Relaxed structures: Ni2In3

In Ni2In3, every Ni atom was replaced by Pd or Pt. Each began in the structure of Ni2In3, and the atoms and the lattice relaxed within its symmetry.

Ni2In3 (P-3m1), relaxed in PBE (VASP):
{"group": "P-3m1", "cell": {"a": 4.432, "c": 5.371}, "sites": [["In", "1a", 0, 0, 0], ["In", "2d", "1/3", "2/3", 0.646], ["Ni", "2d", "1/3", "2/3", 0.1411]]}

Pd2In3 (P-3m1), relaxed in PBE (VASP):
{"group": "P-3m1", "cell": {"a": 4.616, "c": 5.615}, "sites": [["In", "1a", 0, 0, 0], ["In", "2d", "1/3", "2/3", 0.6442], ["Pd", "2d", "1/3", "2/3", 0.1481]]}

Pt2In3 (P-3m1), relaxed in PBE (VASP):
{"group": "P-3m1", "cell": {"a": 4.616, "c": 5.633}, "sites": [["In", "1a", 0, 0, 0], ["In", "2d", "1/3", "2/3", 0.6504], ["Pt", "2d", "1/3", "2/3", 0.1623]]}

Pd2In3 (P-3m1), held on the lattice of Ni2In3, relaxed in PBE (VASP):
{"group": "P-3m1", "cell": {"a": 4.432, "c": 5.371}, "sites": [["In", "1a", 0, 0, 0], ["In", "2d", "1/3", "2/3", 0.6428], ["Pd", "2d", "1/3", "2/3", 0.1499]]}
